Computed properties of HfZrNi4Cu6 (Immm)

This crystal was modelled from ZrNi2Zn3 (P6/mmm) by replacing Zn by Cu, then replacing 50% of the Zr by Hf in an ordered pattern.

Method
Our DFT code relaxed the cell in r2SCAN, with our DFT code's soft PAW datasets, plane waves to 500 eV, Gaussian smearing of 0.1 eV. A copy was also relaxed with the hybrid HSE06 (our DFT code), PBEsol (our DFT code) and the machine-learned potential PET-OMat-S.

Computing times, on virtual CPUs of a shared AMD EPYC server
Method | k-points | One run
r2SCAN (our DFT code) | 8×8×8 | 2.3 min on 2 CPUs
PBEsol (our DFT code) | 8×8×8 | 1.9 min on 1 CPU
r2SCAN (our DFT code, second run) | 8×8×8 | 2.2 min on 1 CPU
HSE06 (our DFT code) | 8×8×8 | 2.6 min on 16 CPUs
PET-OMat-S | n/a | under 1 s on 1 CPU
One run is the wall time to compute the 12-atom cell from scratch, at fixed geometry with those k-points, plus any analysis of its bands, orbitals and charges, which differs between methods.

The properties listed below are for a state with no moment on Ni. HSE06 tends to make a metal's bands too wide and its moments too large, so a GGA is often nearer to measurement. The density of states is a broadened average over interpolated bands, and can be 20% or more from the value at the Fermi level itself.

Structure
{"space_group": "Immm (No. 71)", "abc_angstrom": [4.725, 8.071, 8.185], "angles": [90, 90, 90], "sites": [["Ni", "4j", 0.5, 0, 0.1654], ["Ni", "4i", 0, 0, 0.332], ["Cu", "8k", 0.25, 0.25, 0.25], ["Cu", "4h", 0, 0.2499, 0.5], ["Hf", "2a", 0, 0, 0], ["Zr", "2d", 0, 0.5, 0]]}

Properties
Property | r2SCAN | HSE06 | PBEsol | PET-OMat-S
Formation energy (eV/atom) | −0.171 | −0.107 | −0.189 | −0.176
Volume per atom (Å³) | 13.01 | 13.26 | 12.85 | 13.34
Bulk modulus (GPa) | n/a | n/a | 179 | 151
Density of states within 0.4 eV of E_F (states/eV per atom) | 0.55 | 0.41 | 0.58 | n/a
Shear modulus (GPa) | n/a | n/a | 78 | 63
Debye temperature from elasticity (K) | n/a | n/a | 406 | 367

It has no band gap in r2SCAN. It has none in HSE06 either. VdW-DF2 in the program VASP disagrees on the volume per atom, giving 14.48 Å³.

Stability
At 0 K, r2SCAN finds no imaginary vibration at the zone centre, though PET-OMat-S finds it unstable, with imaginary vibration at the zone centre (down to 31i cm⁻¹).